Ta2NbCo2Mo4 (C2/m)

Ta2NbCo2Mo4 was derived from Ta2NbW2Mo4 (C2/m) by replacing W by Co.

Method
VASP relaxed the cell in PBEsol, with PBE PAW potentials (Co, Nb_sv, Mo_sv, Ta_pv), a 450 eV cutoff, Gaussian smearing of 0.1 eV. That geometry also served for EV93 (VASP). A copy was also relaxed with the machine-learned potential MACE-MPA-0.

Computing times, on virtual CPUs of a shared Intel Xeon server
Method | k-points | One run
PBEsol (VASP) | 10×10×5 | not given
EV93 (VASP) | 10×10×5 | not given
MACE-MPA-0 | n/a | under 1 s on 1 CPU
PBEsol+DMFT (w2dynamics) | 12×12×6 | 35 min on 16 CPUs
One run is the wall time to compute the 9-atom cell from scratch, at fixed geometry with those k-points, plus any analysis of its bands, orbitals and charges, which differs between methods. DMFT's k-points and times are for primitive cells, which can have fewer atoms, and one run covers its bands and all the iterations of its loop.

EV93 is Engel and Vosko's GGA, whose exchange was fitted to atoms' potentials and not to energies. The density of states is a broadened average over interpolated bands, and can be 20% or more from the value at the Fermi level itself. Bulk Ta2NbCo2Mo4 was computed with parallel spins. At its relaxed geometry under PBEsol, one antiparallel start ends within 15 meV per magnetic atom, so the true order is left open.

Structure
data_Ta2NbCo2Mo4
_symmetry_space_group_name_H-M 'C2/m'
_symmetry_Int_Tables_number 12
_cell_length_a 13.153
_cell_length_b 3.153
_cell_length_c 6.872
_cell_angle_alpha 90
_cell_angle_beta 108.89
_cell_angle_gamma 90
loop_
_atom_site_label
_atom_site_fract_x
_atom_site_fract_y
_atom_site_fract_z
Nb1 0 0 0
Mo1 0.2179 0 0.324
Mo2 0.5581 0 0.332
Ta1 0.1172 0 0.6805
Co1 0.3316 0 0.0005

Properties
Property | Method and value
Formation energy (eV/atom) | PBEsol gives −0.018, MACE-MPA-0 gives −0.018
Spin moment per atom (μB) | PBEsol gives 0.25, EV93 gives 0.33
Volume per atom (Å³) | PBEsol gives 14.98, MACE-MPA-0 gives 15.45
Bulk modulus (GPa) | MACE-MPA-0 gives 215
Density of states within 0.4 eV of E_F (states/eV per atom) | PBEsol gives 0.93, EV93 gives 0.80

It has no band gap in PBEsol, and the states at the Fermi level are mainly Co d and Mo d. Dynamical mean-field theory (PBEsol+DMFT in w2dynamics; U = 7.3 eV and J = 0.88 eV on Co d; U = 3.2 eV and J = 0.53 eV on Mo d; U = 3 eV and J = 0.48 eV on Nb d) describes the paramagnet at 600 K. Such results depend on U and J. The paramagnet is a Fermi liquid. It has a mass enhancement of 1.6 and no large unscreened d moment.

Stability
At 0 K, MACE-MPA-0 finds no imaginary vibration in a supercell of 18 atoms.